Crystal record: Y2Fe3Ge5 (Ibam)

The starting structure is that of Y2Ir3Ge5 (Ibam), with Ir replaced by Fe.

VASP relaxed the atoms and the lattice in PBE, with PBE PAW potentials (Fe_pv, Ge_d, Y_sv), a 520 eV cutoff, Gaussian smearing of 0.1 eV and 5×5×5 k-points along the computed cell's own vectors. The spins are collinear and spin–orbit coupling is left out, so no moment has an orbital part. An atom's moment is the part within a sphere round it, so the atoms' moments needn't add up to the cell's. In a test, such moments on V to Ni lay typically 0.2 to 0.4 μB from measured ordered moments. In a test, a search of spin orders like the one below ended with antiparallel spins for three in four known antiferromagnets, and with parallel ones for seven in eight ferromagnets.

Computing times, on virtual CPUs of a shared server
Method | k-points | Work | Runs | Total CPU time
PBE (VASP) | 5×5×5 | 1 cell of 20 atoms, relaxed | 4 | 11 h
A total includes any relaxation, mostly from another method's geometry, and further runs for band edges, spin states, other properties or references, whose cells and meshes can differ.

The PBE formation energy is against the pure elements, each relaxed by the same method, and has no fitted corrections. In a test on known compounds, such values lay typically 0.05 eV per atom from measured enthalpies, and over 0.18 in one case of ten. It doesn't show whether the crystal is stable against other compounds.

Property | Method and value
Net spin moment of the 20-atom cell | PBE gives 3.91 μB
Formation energy | PBE gives −0.477 eV/atom
Volume | PBE gives 16.47 Å³ per atom

In PBE the state given has parallel spins, and no gap or one of under 0.1 eV. Its spins started with sizes of 3 μB on Fe. The crystal was first relaxed from a start with parallel spins, and one other pattern of signs was then tried at that geometry. The first state is the one given. The other had antiparallel spins that cancel, and lay 18 meV per atom of Fe above it. An order that wasn't tried may lie lower. The relaxation kept the symmetry of the atoms and their starting spins. Any distortions of under 0.02 Å were then averaged out.

The crystal is orthorhombic (Ibam). Its 20-atom cell in extended XYZ format, in Å:
20
Lattice="-4.8325 6.1063 2.7906 4.8325 -6.1063 2.7906 4.8325 6.1063 -2.7906" pbc="T T T"
Fe 3.978 4.343 0
Fe 0.854 1.764 2.791
Fe 3.978 -4.343 2.791
Fe 0.854 10.449 0
Fe 0 6.106 1.395
Fe 4.833 0 1.395
Ge 1.746 4.997 0
Ge 3.086 1.11 2.791
Ge 6.579 1.11 0
Ge -1.746 4.997 2.791
Ge 4.833 2.602 1.395
Ge 4.833 -2.602 1.395
Ge 0 3.504 1.395
Ge 0 8.709 1.395
Ge 0 0 4.186
Ge 0 0 1.395
Y 2.227 1.725 0
Y 2.605 4.381 2.791
Y 2.227 -1.725 2.791
Y 2.605 7.832 0

Spin moments in μB, in the same order of atoms:
PBE: 0.13 0.13 0.13 0.13 1.89 1.89 −0.02 −0.02 −0.02 −0.02 −0.01 −0.01 −0.01 −0.01 −0.01 −0.01 −0.02 −0.02 −0.02 −0.02